Computed properties of BaLa2TiO6 (R32)

This crystal was derived from BaSc2ZrO6 (R32; itself made from LaAlO3 by substitution) by replacing Zr by Ti, then replacing Sc by La.

Method
Our DFT code relaxed the cell in PBE, with our DFT code's soft PAW datasets, plane waves to 420 eV, Gaussian smearing of 0.02 eV. That geometry also served for rVV10 (VASP). A copy was also relaxed with the machine-learned potential MACE-MPA-0+D3(BJ).

Computing times, on virtual CPUs of a shared Intel Xeon (Granite Rapids) server
Method | k-points | One run
PBE (our DFT code) | 6×6×6 | 41 s on 1 CPU
rVV10 (VASP) | 6×6×6 | not given
MACE-MPA-0+D3(BJ) | n/a | under 1 s on 1 CPU
One run is the wall time to compute the 10-atom cell from scratch, at fixed geometry with those k-points, plus any analysis of its bands, orbitals and charges, which differs between methods.

A machine-learned potential finds that this structure, once disturbed, distorts and gains at least 182 meV per atom.

Structure
The crystal is trigonal (R32). Its primitive cell in POSCAR format:
BaLa2TiO6
1.0
3.1033 1.7917 5.459
-3.1033 1.7917 5.459
0 -3.5834 5.459
O La Ti Ba
6 2 1 1
Direct
0.7093 0 0.2907
0 0.2907 0.7093
0.2907 0.7093 0
0.902 0.5 0.098
0.098 0.902 0.5
0.5 0.098 0.902
0.7553 0.7553 0.7553
0.2447 0.2447 0.2447
0 0 0
0.5 0.5 0.5

Stability
At 0 K, PBE finds it unstable, with imaginary vibration at the zone centre (down to 235i cm⁻¹).

Properties
Property | Method and value
Band gap (eV) | PBE gives 2.30, rVV10 gives 2.07
Formation energy (eV/atom) | PBE gives −2.945, MACE-MPA-0+D3(BJ) gives −3.143
Volume per atom (Å³) | PBE gives 18.21, MACE-MPA-0+D3(BJ) gives 17.60
Harmonic-mean electron mass (m_e) | PBE gives 1.131, rVV10 gives 1.045
Highest TO phonon at Γ (cm⁻¹) | PBE gives 694, MACE-MPA-0+D3(BJ) gives 706

In PBE the valence edge is mainly O p; the conduction edge is mainly Ti d.